Relaxed structures: MgHgSe2

One point defect at a time was put into MgHgSe2: Mg vacancy; Hg interstitial; H interstitial. The perfect cell has 32 atoms. Its lattice was held, and the atoms relaxed.

MgHgSe2 (P21/m), relaxed in LDA (CP2K):
{"group": "P2_1/m", "cell": {"a": 4.028, "b": 6.806, "c": 7.032, "beta": 90.56}, "sites": [["Hg", "2e", 0.4652, 0.25, 0.4814], ["Mg", "2a", 0, 0, 0], ["Se", "2e", 0.0237, 0.75, 0.2914], ["Se", "2e", 0.4994, 0.75, 0.8755]]}

A neutral Mg vacancy in MgHgSe2 (P21/m), 32-atom cell, relaxed in r2SCAN (our DFT code):
{"group": "P-1", "cell": {"a": 9.895, "b": 9.895, "c": 10.609, "alpha": 115.81, "beta": 117.51, "gamma": 92.17}, "sites": [["Hg", "2i", 0.0285, 0.5045, 0.2793], ["Hg", "2i", 0.2227, 0.7476, 0.2249], ["Hg", "2i", 0.2813, 0.7591, 0.7882], ["Hg", "2i", 0.4892, 0.0064, 0.746], ["Mg", "1b", 0, 0, 0.5], ["Mg", "1e", 0.5, 0.5, 0], ["Mg", "1h", 0.5, 0.5, 0.5], ["Mg", "2i", 0.2374, 0.2411, 0.001], ["Mg", "2i", 0.2485, 0.2439, 0.492], ["Se", "2i", 0.0261, 0.7345, 0.516], ["Se", "2i", 0.0654, 0.938, 0.2636], ["Se", "2i", 0.1965, 0.3224, 0.2615], ["Se", "2i", 0.2202, 0.5117, 0.9881], ["Se", "2i", 0.2519, 0.9744, 0.0079], ["Se", "2i", 0.3161, 0.1881, 0.7529], ["Se", "2i", 0.4402, 0.5672, 0.7552], ["Se", "2i", 0.4738, 0.7702, 0.4932]]}

A neutral Mg vacancy in MgHgSe2 (P21/m), 32-atom cell, relaxed in PBEsol (our DFT code):
{"group": "P-1", "cell": {"a": 9.816, "b": 9.816, "c": 10.562, "alpha": 115.93, "beta": 117.49, "gamma": 91.89}, "sites": [["Hg", "2i", 0.0254, 0.5003, 0.2709], ["Hg", "2i", 0.2251, 0.7505, 0.2313], ["Hg", "2i", 0.2739, 0.7564, 0.7822], ["Hg", "2i", 0.4961, 0.0098, 0.7542], ["Mg", "1b", 0, 0, 0.5], ["Mg", "1e", 0.5, 0.5, 0], ["Mg", "1h", 0.5, 0.5, 0.5], ["Mg", "2i", 0.2394, 0.2398, 0.0004], ["Mg", "2i", 0.2513, 0.2474, 0.4978], ["Se", "2i", 0.0246, 0.7317, 0.5108], ["Se", "2i", 0.0646, 0.9418, 0.2626], ["Se", "2i", 0.1968, 0.3181, 0.2605], ["Se", "2i", 0.2208, 0.5125, 0.9915], ["Se", "2i", 0.2416, 0.9698, 0.0041], ["Se", "2i", 0.3159, 0.1879, 0.7541], ["Se", "2i", 0.4407, 0.5681, 0.7559], ["Se", "2i", 0.4738, 0.7715, 0.4956]]}

A neutral Mg vacancy in MgHgSe2 (P21/m), 32-atom cell, relaxed in LDA (CP2K):
{"group": "P-1", "cell": {"a": 9.786, "b": 9.786, "c": 10.547, "alpha": 116.32, "beta": 117.01, "gamma": 91.87}, "sites": [["Hg", "2i", 0.0187, 0.4974, 0.2566], ["Hg", "2i", 0.2305, 0.7518, 0.2417], ["Hg", "2i", 0.2647, 0.7531, 0.7732], ["Hg", "2i", 0.4965, 0.9865, 0.2377], ["Mg", "1b", 0, 0, 0.5], ["Mg", "1e", 0.5, 0.5, 0], ["Mg", "1h", 0.5, 0.5, 0.5], ["Mg", "2i", 0.2382, 0.2339, 0.0001], ["Mg", "2i", 0.2505, 0.2498, 0.5003], ["Se", "2i", 0.0234, 0.7291, 0.5051], ["Se", "2i", 0.0668, 0.9427, 0.2637], ["Se", "2i", 0.1963, 0.3194, 0.2624], ["Se", "2i", 0.2227, 0.5109, 0.9972], ["Se", "2i", 0.2315, 0.9616, 0.0009], ["Se", "2i", 0.3171, 0.1869, 0.757], ["Se", "2i", 0.4407, 0.5708, 0.7572], ["Se", "2i", 0.478, 0.7737, 0.5002]]}

A neutral Hg interstitial in MgHgSe2 (P21/m), 32-atom cell, relaxed in r2SCAN (our DFT code):
33
Lattice="-0.1443 6.8633 7.1269 -0.1443 -6.8633 7.1269 8.0902 -6.8633 -0.0317" pbc="T T T"
Se 6.086 -5.069 0.892
Se 0.135 -1.835 2.027
Se 4.039 -1.579 2.042
Hg 5.759 -5.249 3.393
Hg 1.813 1.418 3.383
Hg 6.319 -8.679 3.763
Hg 2.162 -1.794 3.798
Se 7.839 -6.402 4.629
Hg 0.009 3.519 4.559
Se 3.818 -5 4.997
Se 5.893 -1.551 6.212
Se 5.844 -8.651 6.281
Se 1.959 -1.747 6.305
Mg 3.922 -6.753 7.04
Mg 3.882 -10.227 7.132
Mg 7.929 -6.873 7.149
Mg 3.925 -3.346 7.135
Mg 3.923 0.075 7.073
Mg 7.936 -10.204 7.211
Mg -0.135 -6.817 7.176
Mg 7.888 -3.468 7.24
Se 1.861 1.761 7.944
Se 1.854 -5.057 8.017
Se 5.906 -5.106 7.97
Se 4.1 -1.596 9.183
Se -0.021 -1.516 9.263
Hg 5.68 -5.017 10.525
Hg 1.534 1.794 10.47
Hg 5.893 -8.276 10.766
Hg 2.257 -1.486 10.886
Se 3.663 -5.055 12.144
Se 7.74 -5.059 12.168
Se 1.844 -1.516 13.385

A neutral Hg interstitial in MgHgSe2 (P21/m), 32-atom cell, relaxed in PBEsol (our DFT code):
33
Lattice="-0.1364 6.826 7.0533 -0.1364 -6.826 7.0533 8.0603 -6.826 -0.023" pbc="T T T"
Mg 4.001 -3.348 0.029
Mg 8.056 -6.79 0.054
Se 6.061 -5.038 0.877
Se 0.158 -1.864 2.022
Se 4.043 -1.541 2.029
Hg 5.768 -5.233 3.382
Hg 1.833 1.403 3.35
Hg 6.305 -8.665 3.734
Hg 2.177 -1.779 3.767
Hg 0.01 3.477 4.442
Se 7.821 -6.412 4.563
Se 3.797 -4.953 4.933
Se 5.816 -8.584 6.241
Se 5.894 -1.569 6.17
Se 1.945 -1.718 6.265
Mg 3.887 -6.708 6.954
Mg 3.918 0.075 7.007
Mg 7.904 -10.136 7.139
Mg 7.884 -6.806 7.09
Mg 7.874 -3.454 7.127
Mg 3.911 -3.325 7.079
Se 5.878 -5.076 7.881
Se 1.843 -5.029 7.915
Se 1.867 1.742 7.852
Se 4.111 -1.578 9.111
Se 0.007 -1.492 9.178
Hg 5.688 -4.978 10.423
Hg 1.539 1.801 10.365
Hg 5.904 -8.197 10.666
Hg 2.242 -1.464 10.778
Se 3.666 -5.022 12.021
Se 7.72 -5.036 12.061
Se 1.81 -1.547 13.27

A neutral H interstitial in MgHgSe2 (P21/m), 32-atom cell, relaxed in r2SCAN (our DFT code):
33
Lattice="-0.1443 6.8633 7.1269 -0.1443 -6.8633 7.1269 8.0902 -6.8633 -0.0317" pbc="T T T"
Se 6.099 -5.118 0.768
Se 4.184 -1.666 2.018
Se 0.133 -1.479 2.167
Hg 5.474 -5.139 3.184
Hg 6.169 -8.532 3.689
Hg 2.301 -1.612 3.726
Se 7.834 -5.433 4.824
Se 3.804 -5.106 5.05
H 7.573 -4.017 5.153
Se 5.964 -8.526 6.213
Se 6.033 -1.756 6.197
Se 1.918 -1.628 6.217
Mg 3.956 -10.241 7.071
Mg -0.073 -6.838 7.085
Mg 3.924 -6.847 7.07
Mg -0.079 -3.369 7.07
Mg 3.932 -3.375 7.089
Mg 3.979 -0.003 7.076
Mg -0.123 0.07 7.217
Mg -0.065 3.554 7.496
Se 1.932 -5.098 7.886
Se 5.985 -5.072 7.99
Se 1.884 1.772 8.015
Se -0.038 -1.703 9.148
Se 4.006 -1.668 9.138
Hg 1.769 -4.845 10.432
Hg 5.62 -5.104 10.496
Hg 1.535 1.729 10.523
Hg 6.112 -8.571 10.799
Hg 2.026 -1.895 10.825
Se 3.705 -5.14 12.201
Se 7.704 -5.116 12.152
Se 1.758 -1.724 13.365

A neutral H interstitial in MgHgSe2 (P21/m), 32-atom cell, relaxed in PBEsol (our DFT code):
33
Lattice="-0.1364 6.826 7.0533 -0.1364 -6.826 7.0533 8.0603 -6.826 -0.023" pbc="T T T"
Se 6.076 -5.096 0.728
Se 4.194 -1.662 2.007
Se 0.172 -1.46 2.141
Hg 5.459 -5.11 3.148
Hg 6.202 -8.491 3.67
Hg 2.309 -1.615 3.702
Se 7.767 -5.362 4.785
Se 3.768 -5.079 4.998
H 7.503 -3.916 5.093
Se 5.963 -8.47 6.183
Se 6.022 -1.757 6.16
Se 1.914 -1.619 6.186
Mg 3.952 -10.187 7.005
Mg -0.072 -6.804 6.989
Mg 3.923 -6.809 7.005
Mg -0.077 -3.356 6.995
Mg 3.929 -3.358 7.019
Mg 3.965 -0.001 7.007
Mg -0.103 0.062 7.168
Mg -0.056 3.51 7.412
Se 1.93 -5.068 7.794
Se 5.968 -5.058 7.89
Se 1.903 1.753 7.912
Se 0.02 -1.728 9.085
Se 4.041 -1.675 9.068
Hg 1.704 -4.894 10.318
Hg 5.579 -5.056 10.386
Hg 1.533 1.745 10.412
Hg 6.111 -8.549 10.692
Hg 2.083 -1.839 10.729
Se 7.654 -5.079 12.02
Se 3.649 -5.095 12.055
Se 1.765 -1.721 13.242
